Relaxed structures: Y5Si3

In Y5Si3, one Si atom in 12 was replaced by Li or Co. All runs used one cell of 32 atoms, in which the atoms and the lattice relaxed.

Li substituting for Si in Y5Si3 (P63/mcm), 1 in 12, relaxed in r2SCAN:
{"group": "Amm2", "cell": {"a": 12.791, "b": 14.819, "c": 8.441}, "sites": [["Li", "2b", 0.5, 0, 0.5819], ["Si", "2a", 0, 0, 0.6084], ["Si", "4c", 0.2626, 0, 0.3983], ["Si", "4d", 0, 0.1958, 0.1981], ["Si", "4e", 0.5, 0.1955, 0.1977], ["Si", "8f", 0.2465, 0.1959, 0.8039], ["Y", "2a", 0, 0, 0.2446], ["Y", "2b", 0.5, 0, 0.2352], ["Y", "4c", 0.2432, 0, 0.7546], ["Y", "4d", 0, 0.123, 0.879], ["Y", "4e", 0.5, 0.1241, 0.8793], ["Y", "8f", 0.1244, 0.1655, 0.5008], ["Y", "8f", 0.2482, 0.1215, 0.1234], ["Y", "8f", 0.3723, 0.176, 0.5009]]}

Li substituting for Si in Y5Si3 (P63/mcm), 1 in 12, relaxed in PBEsol:
{"group": "Amm2", "cell": {"a": 12.56, "b": 14.66, "c": 8.361}, "sites": [["Li", "2b", 0.5, 0, 0.5803], ["Si", "2a", 0, 0, 0.6079], ["Si", "4c", 0.2621, 0, 0.3988], ["Si", "4d", 0, 0.1966, 0.1983], ["Si", "4e", 0.5, 0.196, 0.1991], ["Si", "8f", 0.2463, 0.1964, 0.8034], ["Y", "2a", 0, 0, 0.2447], ["Y", "2b", 0.5, 0, 0.2328], ["Y", "4c", 0.243, 0, 0.755], ["Y", "4d", 0, 0.123, 0.8789], ["Y", "4e", 0.5, 0.1242, 0.8801], ["Y", "8f", 0.1246, 0.1652, 0.5006], ["Y", "8f", 0.2484, 0.1215, 0.1234], ["Y", "8f", 0.3719, 0.1761, 0.5011]]}

Co substituting for Si in Y5Si3 (P63/mcm), 1 in 12, relaxed in r2SCAN:
{"group": "Amm2", "cell": {"a": 12.8, "b": 14.697, "c": 8.384}, "sites": [["Co", "2b", 0.5, 0, 0.5976], ["Si", "2a", 0, 0, 0.6047], ["Si", "4c", 0.2577, 0, 0.3975], ["Si", "4d", 0, 0.1966, 0.1975], ["Si", "4e", 0.5, 0.1947, 0.1949], ["Si", "8f", 0.2467, 0.1975, 0.8039], ["Y", "2a", 0, 0, 0.2423], ["Y", "2b", 0.5, 0, 0.2633], ["Y", "4c", 0.2502, 0, 0.7516], ["Y", "4d", 0, 0.1223, 0.8778], ["Y", "4e", 0.5, 0.1179, 0.8666], ["Y", "8f", 0.1244, 0.1662, 0.4996], ["Y", "8f", 0.2512, 0.1219, 0.1218], ["Y", "8f", 0.3757, 0.1689, 0.5048]]}

Co substituting for Si in Y5Si3 (P63/mcm), 1 in 12, relaxed in PBEsol:
{"group": "Amm2", "cell": {"a": 12.564, "b": 14.538, "c": 8.309}, "sites": [["Co", "2b", 0.5, 0, 0.598], ["Si", "2a", 0, 0, 0.6038], ["Si", "4c", 0.2555, 0, 0.3976], ["Si", "4d", 0, 0.1972, 0.1979], ["Si", "4e", 0.5, 0.1954, 0.1955], ["Si", "8f", 0.2472, 0.1981, 0.8036], ["Y", "2a", 0, 0, 0.2421], ["Y", "2b", 0.5, 0, 0.2609], ["Y", "4c", 0.2496, 0, 0.7519], ["Y", "4d", 0, 0.1223, 0.8776], ["Y", "4e", 0.5, 0.1184, 0.8674], ["Y", "8f", 0.1248, 0.1664, 0.4997], ["Y", "8f", 0.2514, 0.1221, 0.1219], ["Y", "8f", 0.3754, 0.1678, 0.5047]]}
